ZnPbPAs (P3m1)

This crystal was modelled from ZnSnPAs (P3m1; itself made from InP by substitution) by replacing Sn by Pb.

How was it computed?
PBEsol: plane-wave DFT (VASP), gave the structure
MACE-MPA-0: machine-learned potential, relaxed for itself

Computing times, on virtual CPUs of a shared server
Method | k-points | One run
PBEsol (VASP) | 11×11×6 | 94 s on 1 CPU
rSCAN (VASP) | 11×11×6 | 12 min on 1 CPU
HSE06 (VASP) | 6×6×3 | 4.4 min on 4 CPUs
MACE-MPA-0 | n/a | under 1 s on 1 CPU
One run is the wall time to compute the 4-atom cell from scratch, at fixed geometry with those k-points, plus any analysis of its bands, orbitals and charges, which differs between methods.

The formation energy's elemental references include orthorhombic P.

What does the calculation predict?
Formation energy (eV/atom): PBEsol gives 0.059, MACE-MPA-0 gives 0.028
Volume per atom (Å³): PBEsol gives 24.72, MACE-MPA-0 gives 26.29
Bulk modulus (GPa): PBEsol gives 56, MACE-MPA-0 gives 29
Shear modulus (GPa): PBEsol gives 24, MACE-MPA-0 gives 14
Highest TO phonon at Γ (cm⁻¹): PBEsol gives 289, MACE-MPA-0 gives 291

It has no band gap in PBEsol.

What is known of its stability?
At 0 K, PBEsol finds no imaginary vibration at the zone centre. In PBEsol it is unstable against its elements.

Where are the atoms?
The crystal is trigonal (P3m1). Its primitive cell in extended XYZ format, in Å:
4
Lattice="4.0889 0 0 -2.0444 -3.5411 0 0 0 -6.8287" pbc="T T T"
P 0 0 -0.601
Zn 0 -2.361 -0.253
As 0 -2.361 -4.499
Pb 0 0 -3.184

Zn has 1 As at 2.58 and 3 P at 2.39 Å.